Monoclinic Mg3CuS3Se from first principles

Mg3CuS3Se was modelled from Zn4S3Se (Cm; itself made from ZnS by substitution) by replacing Zn by Cd, then replacing 75% of the Cd by Mg in an ordered pattern, then replacing Cd by Cu.

We optimised the atoms and lattice with plane-wave r2SCAN, keeping the symmetry. For comparison we relaxed it with the hybrid HSE06 and PBEsol.

Computing times, on virtual CPUs of a shared AMD EPYC server
Method | k-points | One run
r2SCAN | 9×6×9 | 3 min on 1 CPU
PBEsol | 9×6×9 | 2.1 min on 1 CPU
r2SCAN+SOC | 9×6×9 | 2 min on 4 CPUs
HSE06 | 9×6×9 | 81 s on 12 CPUs
PBEsol+DMFT (w2dynamics) | 8×6×8 | not given
One run is the wall time to compute the 8-atom cell from scratch, at fixed geometry with those k-points, plus any analysis of its bands, orbitals and charges, which differs between methods. DMFT's k-points and times are for primitive cells, which can have fewer atoms, and one run covers its bands and all the iterations of its loop.

The formation energy's elemental references include the S8 molecule. HSE06 tends to make a metal's bands too wide and its moments too large, so a GGA is often nearer to measurement. The density of states is a broadened average over interpolated bands, and can be 20% or more from the value at the Fermi level itself.

The crystal is monoclinic, Cm (No. 8), with a = 14.684 Å, b = 3.959 Å, c = 6.900 Å, β = 117.6°. Its sites are S 2a (0.0588, 0, 0.726), 2a (0.3034, 0, 0.624), 2a (0.5707, 0, 0.228); Mg 2a (0.0123, 0, 0.341), 2a (0.2443, 0, 0.906), 2a (0.4955, 0, 0.828); Cu 2a (3/4, 0, 0.432); Se 2a (0.8150, 0, 0.165).

At 0 K, r2SCAN finds no imaginary vibration at the zone centre.

Formation energy (eV/atom): r2SCAN gives −1.191, HSE06 gives −1.086, PBEsol gives −0.993
Volume per atom (Å³): r2SCAN gives 22.21, HSE06 gives 22.32, PBEsol gives 21.92
Bulk modulus (GPa): PBEsol gives 60
Density of states at E_F (states/eV per atom): r2SCAN gives 0.53, HSE06 gives 0.32, PBEsol gives 0.51
Shear modulus (GPa): PBEsol gives 11
Debye temperature from elasticity (K): PBEsol gives 236

It has no band gap in r2SCAN, and the states at the Fermi level are mainly S p, Cu d and Se p. It has none in HSE06 either. Dynamical mean-field theory (PBEsol+DMFT in w2dynamics; U = 9.4 eV and J = 0.98 eV on Cu d; a static U of 3 eV on S p and 3 eV on Se p) describes the paramagnet at 600 K. Such results depend on U and J, and some true Mott insulators stay metals. The paramagnet is a Fermi liquid. It has a mass enhancement of 1.1 and no large unscreened d moment.